Relaxed structures: Sr2TiAlO6

One point defect at a time was put into Sr2TiAlO6: O vacancy; Ti vacancy; Sr vacancy. The perfect cell has 40 atoms. Its lattice was held, and the atoms relaxed.

Sr2TiAlO6 (Fm-3m), relaxed in PBEsol:
{"group": "Fm-3m", "cell": {"a": 7.678}, "sites": [["Al", "4a", 0, 0, 0], ["O", "24e", 0, 0, 0.2469], ["Sr", "8c", 0.25, 0.25, 0.25], ["Ti", "4b", 0, 0, 0.5]]}

A neutral O vacancy in Sr2TiAlO6 (Fm-3m), 40-atom cell, relaxed in r2SCAN:
{"group": "P4mm", "cell": {"a": 7.703, "c": 7.703}, "sites": [["Al", "1a", 0, 0, 0.9992], ["Al", "1b", 0.5, 0.5, 0.9817], ["Al", "2c", 0, 0.5, 0.4972], ["O", "1a", 0, 0, 0.2461], ["O", "1a", 0, 0, 0.7529], ["O", "1b", 0.5, 0.5, 0.7514], ["O", "2c", 0, 0.5, 0.2511], ["O", "2c", 0, 0.5, 0.7461], ["O", "4e", 0, 0.2475, 0.9979], ["O", "4e", 0, 0.254, 0.5008], ["O", "4f", 0.254, 0.5, 0.483], ["O", "4f", 0.2618, 0.5, 0.0158], ["Sr", "4d", 0.2427, 0.2427, 0.251], ["Sr", "4d", 0.2449, 0.2449, 0.7508], ["Ti", "1a", 0, 0, 0.5022], ["Ti", "1b", 0.5, 0.5, 0.5205], ["Ti", "2c", 0, 0.5, 0.0064]]}

A neutral O vacancy in Sr2TiAlO6 (Fm-3m), 40-atom cell, relaxed in PBEsol:
{"group": "P4mm", "cell": {"a": 7.678, "c": 7.678}, "sites": [["Al", "1a", 0, 0, 0.9992], ["Al", "1b", 0.5, 0.5, 0.983], ["Al", "2c", 0, 0.5, 0.4972], ["O", "1a", 0, 0, 0.2464], ["O", "1a", 0, 0, 0.7528], ["O", "1b", 0.5, 0.5, 0.7511], ["O", "2c", 0, 0.5, 0.251], ["O", "2c", 0, 0.5, 0.7464], ["O", "4e", 0, 0.2477, 0.9977], ["O", "4e", 0, 0.2536, 0.5009], ["O", "4f", 0.254, 0.5, 0.4822], ["O", "4f", 0.2611, 0.5, 0.0162], ["Sr", "4d", 0.2425, 0.2425, 0.251], ["Sr", "4d", 0.2448, 0.2448, 0.7511], ["Ti", "1a", 0, 0, 0.5024], ["Ti", "1b", 0.5, 0.5, 0.5198], ["Ti", "2c", 0, 0.5, 0.0063]]}

A neutral Ti vacancy in Sr2TiAlO6 (Fm-3m), 40-atom cell, relaxed in r2SCAN:
{"group": "Pm-3m", "cell": {"a": 7.703}, "sites": [["Al", "1a", 0, 0, 0], ["Al", "3c", 0, 0.5, 0.5], ["O", "6e", 0, 0, 0.2465], ["O", "6f", 0.2339, 0.5, 0.5], ["O", "12h", 0, 0.2521, 0.5], ["Sr", "8g", 0.2612, 0.2612, 0.2612], ["Ti", "3d", 0, 0, 0.5]]}

A neutral Ti vacancy in Sr2TiAlO6 (Fm-3m), 40-atom cell, relaxed in PBEsol:
{"group": "Pm-3m", "cell": {"a": 7.678}, "sites": [["Al", "1a", 0, 0, 0], ["Al", "3c", 0, 0.5, 0.5], ["O", "6e", 0, 0, 0.2469], ["O", "6f", 0.2363, 0.5, 0.5], ["O", "12h", 0, 0.2522, 0.5], ["Sr", "8g", 0.2613, 0.2613, 0.2613], ["Ti", "3d", 0, 0, 0.5]]}

A neutral Sr vacancy in Sr2TiAlO6 (Fm-3m), 40-atom cell, relaxed in r2SCAN:
{"group": "P-43m", "cell": {"a": 7.703}, "sites": [["Al", "4e", 0.2486, 0.2486, 0.7514], ["O", "12i", 0.0039, 0.2551, 0.7449], ["O", "12i", 0.2504, 0.2504, 0.5033], ["Sr", "1b", 0.5, 0.5, 0.5], ["Sr", "3c", 0, 0.5, 0.5], ["Sr", "3d", 0, 0, 0.5], ["Ti", "4e", 0.2431, 0.2431, 0.2431]]}

A neutral Sr vacancy in Sr2TiAlO6 (Fm-3m), 40-atom cell, relaxed in PBEsol:
{"group": "P-43m", "cell": {"a": 7.678}, "sites": [["Al", "4e", 0.2488, 0.2488, 0.7512], ["O", "12i", 0.0036, 0.2554, 0.7446], ["O", "12i", 0.2506, 0.2506, 0.5029], ["Sr", "1b", 0.5, 0.5, 0.5], ["Sr", "3c", 0, 0.5, 0.5], ["Sr", "3d", 0, 0, 0.5], ["Ti", "4e", 0.2437, 0.2437, 0.2437]]}
